Relaxed structures: NiRe2O8

Biaxial strain was applied to NiRe2O8 in the (0001) plane. Positive strain is tensile. The atoms and the rest of the lattice relaxed, so that the only stress is the imposed one.

NiRe2O8 (P-3m1), spin-polarized, relaxed in LDA+U (VASP):
{"group": "P-3m1", "cell": {"a": 5.572, "c": 5.994}, "sites": [["Ni", "1a", 0, 0, 0], ["O", "2d", "1/3", "2/3", 0.5732], ["O", "6i", 0.1632, 0.3263, 0.1886], ["Re", "2d", "1/3", "2/3", 0.2847]]}

NiRe2O8 (P-3m1), spin-polarized, relaxed in SCAN+rVV10 (VASP):
{"group": "P-3m1", "cell": {"a": 5.649, "c": 5.96}, "sites": [["Ni", "1a", 0, 0, 0], ["O", "2d", "1/3", "2/3", 0.5765], ["O", "6i", 0.1655, 0.3309, 0.1926], ["Re", "2d", "1/3", "2/3", 0.2875]]}

NiRe2O8 (P-3m1), +1% biaxial strain in the (0001) plane, spin-polarized, relaxed in r2SCAN+rVV10 (our DFT code):
{"group": "P-3m1", "cell": {"a": 5.699, "c": 5.856}, "sites": [["Ni", "1a", 0, 0, 0], ["O", "2d", "1/3", "2/3", 0.5799], ["O", "6i", 0.1672, 0.3344, 0.1925], ["Re", "2d", "1/3", "2/3", 0.2875]]}

NiRe2O8 (P-3m1), +1% biaxial strain in the (0001) plane, spin-polarized, relaxed in rVV10 (our DFT code):
{"group": "P-3m1", "cell": {"a": 5.768, "c": 5.912}, "sites": [["Ni", "1a", 0, 0, 0], ["O", "2d", "1/3", "2/3", 0.5815], ["O", "6i", 0.1667, 0.3334, 0.193], ["Re", "2d", "1/3", "2/3", 0.2877]]}

NiRe2O8 (P-3m1), +1% biaxial strain in the (0001) plane, spin-polarized, relaxed in LDA+U (VASP):
{"group": "P-3m1", "cell": {"a": 5.627, "c": 5.887}, "sites": [["Ni", "1a", 0, 0, 0], ["O", "2d", "1/3", "2/3", 0.578], ["O", "6i", 0.1642, 0.3284, 0.1885], ["Re", "2d", "1/3", "2/3", 0.2844]]}

NiRe2O8 (P-3m1), +1% biaxial strain in the (0001) plane, spin-polarized, relaxed in SCAN+rVV10 (VASP):
{"group": "P-3m1", "cell": {"a": 5.706, "c": 5.811}, "sites": [["Ni", "1a", 0, 0, 0], ["O", "2d", "1/3", "2/3", 0.5853], ["O", "6i", 0.1665, 0.3331, 0.1937], ["Re", "2d", "1/3", "2/3", 0.2891]]}

NiRe2O8 (P-3m1), +2% biaxial strain in the (0001) plane, spin-polarized, relaxed in r2SCAN+rVV10 (our DFT code):
{"group": "P-3m1", "cell": {"a": 5.756, "c": 5.718}, "sites": [["Ni", "1a", 0, 0, 0], ["O", "2d", "1/3", "2/3", 0.5881], ["O", "6i", 0.1683, 0.3366, 0.1934], ["Re", "2d", "1/3", "2/3", 0.2888]]}

NiRe2O8 (P-3m1), +2% biaxial strain in the (0001) plane, spin-polarized, relaxed in rVV10 (our DFT code):
{"group": "P-3m1", "cell": {"a": 5.825, "c": 5.772}, "sites": [["Ni", "1a", 0, 0, 0], ["O", "2d", "1/3", "2/3", 0.5897], ["O", "6i", 0.1678, 0.3356, 0.1939], ["Re", "2d", "1/3", "2/3", 0.2889]]}

NiRe2O8 (P-3m1), +2% biaxial strain in the (0001) plane, spin-polarized, relaxed in LDA+U (VASP):
{"group": "P-3m1", "cell": {"a": 5.683, "c": 5.761}, "sites": [["Ni", "1a", 0, 0, 0], ["O", "2d", "1/3", "2/3", 0.5848], ["O", "6i", 0.1653, 0.3306, 0.189], ["Re", "2d", "1/3", "2/3", 0.285]]}

NiRe2O8 (P-3m1), +2% biaxial strain in the (0001) plane, spin-polarized, relaxed in SCAN+rVV10 (VASP):
{"group": "P-3m1", "cell": {"a": 5.762, "c": 5.662}, "sites": [["Ni", "1a", 0, 0, 0], ["O", "2d", "1/3", "2/3", 0.5948], ["O", "6i", 0.1676, 0.3352, 0.1952], ["Re", "2d", "1/3", "2/3", 0.2909]]}

NiRe2O8 (P-3m1), +3% biaxial strain in the (0001) plane, spin-polarized, relaxed in r2SCAN+rVV10 (our DFT code) (doubtful):
{"group": "P-3m1", "cell": {"a": 5.812, "c": 5.536}, "sites": [["Ni", "1a", 0, 0, 0], ["O", "2d", "1/3", "2/3", 0.601], ["O", "6i", 0.1693, 0.3386, 0.1959], ["Re", "2d", "1/3", "2/3", 0.292]]}

NiRe2O8 (P-3m1), +3% biaxial strain in the (0001) plane, spin-polarized, relaxed in rVV10 (our DFT code):
{"group": "P-3m1", "cell": {"a": 5.882, "c": 5.612}, "sites": [["Ni", "1a", 0, 0, 0], ["O", "2d", "1/3", "2/3", 0.6004], ["O", "6i", 0.1689, 0.3377, 0.1955], ["Re", "2d", "1/3", "2/3", 0.2912]]}

NiRe2O8 (P-3m1), +3% biaxial strain in the (0001) plane, spin-polarized, relaxed in LDA+U (VASP):
{"group": "P-3m1", "cell": {"a": 5.739, "c": 5.615}, "sites": [["Ni", "1a", 0, 0, 0], ["O", "2d", "1/3", "2/3", 0.5939], ["O", "6i", 0.1663, 0.3327, 0.1901], ["Re", "2d", "1/3", "2/3", 0.2866]]}

NiRe2O8 (P-3m1), +3% biaxial strain in the (0001) plane, spin-polarized, relaxed in SCAN+rVV10 (VASP):
{"group": "P-3m1", "cell": {"a": 5.819, "c": 5.48}, "sites": [["Ni", "1a", 0, 0, 0], ["O", "2d", "1/3", "2/3", 0.608], ["O", "6i", 0.1686, 0.3372, 0.1976], ["Re", "2d", "1/3", "2/3", 0.2942]]}

NiRe2O8 (P-3m1), +3% biaxial strain in the (0001) plane, other dimensions held, spin-polarized, relaxed in r2SCAN+rVV10 (our DFT code):
{"group": "P-3m1", "cell": {"a": 5.812, "c": 5.979}, "sites": [["Ni", "1a", 0, 0, 0], ["O", "2d", "1/3", "2/3", 0.562], ["O", "6i", 0.1697, 0.3394, 0.184], ["Re", "2d", "1/3", "2/3", 0.2761]]}

NiRe2O8 (P-3m1), +3% biaxial strain in the (0001) plane, other dimensions held, spin-polarized, relaxed in rVV10 (our DFT code):
{"group": "P-3m1", "cell": {"a": 5.882, "c": 6.039}, "sites": [["Ni", "1a", 0, 0, 0], ["O", "2d", "1/3", "2/3", 0.5634], ["O", "6i", 0.1692, 0.3384, 0.1844], ["Re", "2d", "1/3", "2/3", 0.2762]]}

NiRe2O8 (P-3m1), +3% biaxial strain in the (0001) plane, other dimensions held, spin-polarized, relaxed in LDA+U (VASP):
{"group": "P-3m1", "cell": {"a": 5.739, "c": 5.994}, "sites": [["Ni", "1a", 0, 0, 0], ["O", "2d", "1/3", "2/3", 0.5607], ["O", "6i", 0.1667, 0.3333, 0.1801], ["Re", "2d", "1/3", "2/3", 0.2729]]}

NiRe2O8 (P-3m1), +3% biaxial strain in the (0001) plane, other dimensions held, spin-polarized, relaxed in SCAN+rVV10 (VASP):
{"group": "P-3m1", "cell": {"a": 5.819, "c": 5.96}, "sites": [["Ni", "1a", 0, 0, 0], ["O", "2d", "1/3", "2/3", 0.565], ["O", "6i", 0.1691, 0.3381, 0.1845], ["Re", "2d", "1/3", "2/3", 0.2766]]}
